Relaxed structures: BaAl2ZrO6

In BaAl2ZrO6, every Zr atom was replaced by Ti, Sn or Hf. Each began in the structure of BaAl2ZrO6, and the atoms and the lattice relaxed within its symmetry.

BaAl2TiO6 (P4/mmm), held on the lattice of BaAl2ZrO6, relaxed in PBE (VASP):
{"group": "P4/mmm", "cell": {"a": 3.783, "c": 7.543}, "sites": [["Al", "2g", 0, 0, 0.2382], ["Ba", "1d", 0.5, 0.5, 0.5], ["O", "1a", 0, 0, 0], ["O", "1b", 0, 0, 0.5], ["O", "4i", 0, 0.5, 0.2089], ["Ti", "1c", 0.5, 0.5, 0]]}
